Relaxed structures: NbRh

In NbRh, every Rh atom was replaced by Co, Pd, Ir or Pt. Each began in the structure of NbRh, and the atoms and the lattice relaxed within its symmetry.

NbRh (P2/m), relaxed in r2SCAN (VASP):
{"group": "P2/m", "cell": {"a": 4.866, "b": 2.838, "c": 7.025, "beta": 104.22}, "sites": [["Nb", "1a", 0, 0, 0], ["Nb", "2m", 0.2548, 0, 0.6648], ["Rh", "1e", 0.5, 0.5, 0], ["Rh", "2n", 0.2559, 0.5, 0.3323]]}

NbRh (P2/m), relaxed in SCAN (VASP):
{"group": "P2/m", "cell": {"a": 4.849, "b": 2.817, "c": 7.055, "beta": 104.89}, "sites": [["Nb", "1a", 0, 0, 0], ["Nb", "2m", 0.2573, 0, 0.662], ["Rh", "1e", 0.5, 0.5, 0], ["Rh", "2n", 0.2535, 0.5, 0.3308]]}

NbCo (P2/m), unstable to distortion according to a learned potential, relaxed in r2SCAN (VASP):
{"group": "P2/m", "cell": {"a": 4.647, "b": 2.739, "c": 6.814, "beta": 106.25}, "sites": [["Co", "1e", 0.5, 0.5, 0], ["Co", "2n", 0.2491, 0.5, 0.3288], ["Nb", "1a", 0, 0, 0], ["Nb", "2m", 0.2793, 0, 0.661]]}

NbCo (P2/m), unstable to distortion according to a learned potential, relaxed in PBEsol (VASP):
{"group": "P2/m", "cell": {"a": 4.598, "b": 2.737, "c": 6.746, "beta": 106.0}, "sites": [["Co", "1e", 0.5, 0.5, 0], ["Co", "2n", 0.2484, 0.5, 0.3294], ["Nb", "1a", 0, 0, 0], ["Nb", "2m", 0.278, 0, 0.6617]]}

NbCo (P2/m), unstable to distortion according to a learned potential, relaxed in SCAN (VASP):
{"group": "P2/m", "cell": {"a": 4.649, "b": 2.72, "c": 6.795, "beta": 106.19}, "sites": [["Co", "1e", 0.5, 0.5, 0], ["Co", "2n", 0.2506, 0.5, 0.3287], ["Nb", "1a", 0, 0, 0], ["Nb", "2m", 0.2797, 0, 0.6609]]}

NbPd (P2/m), relaxed in PBEsol (VASP):
{"group": "P2/m", "cell": {"a": 4.964, "b": 2.778, "c": 6.991, "beta": 101.86}, "sites": [["Nb", "1a", 0, 0, 0], ["Nb", "2m", 0.2298, 0, 0.6717], ["Pd", "1e", 0.5, 0.5, 0], ["Pd", "2n", 0.2767, 0.5, 0.3353]]}

NbPd (P2/m), relaxed in SCAN (VASP):
{"group": "P2/m", "cell": {"a": 4.981, "b": 2.788, "c": 7.027, "beta": 101.72}, "sites": [["Nb", "1a", 0, 0, 0], ["Nb", "2m", 0.2329, 0, 0.6724], ["Pd", "1e", 0.5, 0.5, 0], ["Pd", "2n", 0.2737, 0.5, 0.3356]]}

NbIr (P2/m), relaxed in r2SCAN (VASP):
{"group": "P2/m", "cell": {"a": 4.879, "b": 2.845, "c": 7.12, "beta": 104.84}, "sites": [["Ir", "1e", 0.5, 0.5, 0], ["Ir", "2n", 0.2549, 0.5, 0.331], ["Nb", "1a", 0, 0, 0], ["Nb", "2m", 0.2512, 0, 0.6614]]}

NbIr (P2/m), relaxed in PBEsol (VASP):
{"group": "P2/m", "cell": {"a": 4.85, "b": 2.828, "c": 7.04, "beta": 104.39}, "sites": [["Ir", "1e", 0.5, 0.5, 0], ["Ir", "2n", 0.2573, 0.5, 0.3323], ["Nb", "1a", 0, 0, 0], ["Nb", "2m", 0.2478, 0, 0.6634]]}

NbIr (P2/m), relaxed in SCAN (VASP):
{"group": "P2/m", "cell": {"a": 4.836, "b": 2.816, "c": 7.08, "beta": 104.85}, "sites": [["Ir", "1e", 0.5, 0.5, 0], ["Ir", "2n", 0.255, 0.5, 0.3312], ["Nb", "1a", 0, 0, 0], ["Nb", "2m", 0.2532, 0, 0.6615]]}

NbPt (P2/m), relaxed in PBEsol (VASP):
{"group": "P2/m", "cell": {"a": 4.972, "b": 2.777, "c": 7.041, "beta": 102.16}, "sites": [["Nb", "1a", 0, 0, 0], ["Nb", "2m", 0.2306, 0, 0.6706], ["Pt", "1e", 0.5, 0.5, 0], ["Pt", "2n", 0.2727, 0.5, 0.3348]]}

NbPt (P2/m), relaxed in SCAN (VASP):
{"group": "P2/m", "cell": {"a": 4.959, "b": 2.767, "c": 7.053, "beta": 102.04}, "sites": [["Nb", "1a", 0, 0, 0], ["Nb", "2m", 0.2341, 0, 0.6719], ["Pt", "1e", 0.5, 0.5, 0], ["Pt", "2n", 0.2698, 0.5, 0.3349]]}

NbPt (P2/m), held on the lattice of NbRh, relaxed in r2SCAN (VASP):
{"group": "P2/m", "cell": {"a": 4.866, "b": 2.838, "c": 7.025, "beta": 104.23}, "sites": [["Nb", "1a", 0, 0, 0], ["Nb", "2m", 0.2323, 0, 0.6699], ["Pt", "1e", 0.5, 0.5, 0], ["Pt", "2n", 0.27, 0.5, 0.3347]]}

NbPt (P2/m), held on the lattice of NbRh, relaxed in PBEsol (VASP):
{"group": "P2/m", "cell": {"a": 4.828, "b": 2.819, "c": 6.966, "beta": 104.02}, "sites": [["Nb", "1a", 0, 0, 0], ["Nb", "2m", 0.2312, 0, 0.6695], ["Pt", "1e", 0.5, 0.5, 0], ["Pt", "2n", 0.2713, 0.5, 0.3345]]}

NbPt (P2/m), held on the lattice of NbRh, relaxed in SCAN (VASP):
{"group": "P2/m", "cell": {"a": 4.849, "b": 2.816, "c": 7.059, "beta": 104.94}, "sites": [["Nb", "1a", 0, 0, 0], ["Nb", "2m", 0.234, 0, 0.6709], ["Pt", "1e", 0.5, 0.5, 0], ["Pt", "2n", 0.2694, 0.5, 0.3355]]}
